Zr3PtS2Se6 (P2/m)

This crystal was derived from Hf3PtS2Se6 (P2/m; itself made from HfSe2 by substitution) by replacing Hf by Zr.

Structure relaxed by HSE06+D3 in the program VASP. Relaxed separately: r2SCAN+D3(BJ) (VASP) and rev-vdW-DF2 (VASP).

Computing times, on virtual CPUs of a shared Intel Xeon server
Method | k-points | One run
HSE06+D3 (VASP) | 3×5×2 | 13 min on 16 CPUs
rev-vdW-DF2 (VASP) | 5×9×3 | 2.2 min on 8 CPUs
r2SCAN+D3(BJ) (VASP) | 5×9×3 | 2.5 min on 4 CPUs
TASK (VASP) | 5×9×3 | 2.7 min on 4 CPUs
One run is the wall time to compute the 12-atom cell from scratch, at fixed geometry with those k-points, plus any analysis of its bands, orbitals and charges, which differs between methods. Semilocal runs correct the energies, forces and stresses of HSE06+D3 (VASP) for a coarse k-mesh, and a single run's time leaves them out.

A machine-learned potential finds that this structure, once disturbed, distorts and gains at least 6 meV per atom. Spin-orbit coupling is left out of the properties listed below, though the crystal holds Pt. The formation energy's elemental references include the S8 molecule. HSE06+D3 (VASP): In tests on layered crystals, this functional mostly had a layer's own lattice within 1%, but put the layers 2 to 3% too far apart. The HSE06+D3 k-mesh is coarse, which can put its gap about 0.05 eV off. The density of states is a broadened average over interpolated bands, and can be 20% or more from the value at the Fermi level itself.

The crystal is monoclinic (P2/m). Its primitive cell in POSCAR format:
Zr3PtS2Se6
1.0
0 -0.0999 6.3459
-3.7054 0 0
0 -12.3312 0.0359
S Se Zr Pt
2 6 3 1
Direct
0.6393 0 0.1024
0.3607 0 0.8976
0.8391 0.5 0.3691
0.1766 0.5 0.1269
0.8234 0.5 0.8731
0.1609 0.5 0.6309
0.3389 0 0.3705
0.6611 0 0.6295
0 0 0
0 0 0.5
0.5 0.5 0.5
0.5 0.5 0

Band gap (eV): HSE06+D3 gives 0.75, r2SCAN+D3(BJ) gives 0.44, rev-vdW-DF2 gives 0.00
Formation energy (eV/atom): r2SCAN+D3(BJ) gives −1.256, rev-vdW-DF2 gives −1.099
Volume per atom (Å³): HSE06+D3 gives 24.16, r2SCAN+D3(BJ) gives 23.84, rev-vdW-DF2 gives 23.54
Density of states within 0.4 eV of E_F (states/eV per atom): rev-vdW-DF2 gives 0.18

In HSE06+D3 the valence edge is mainly Se p.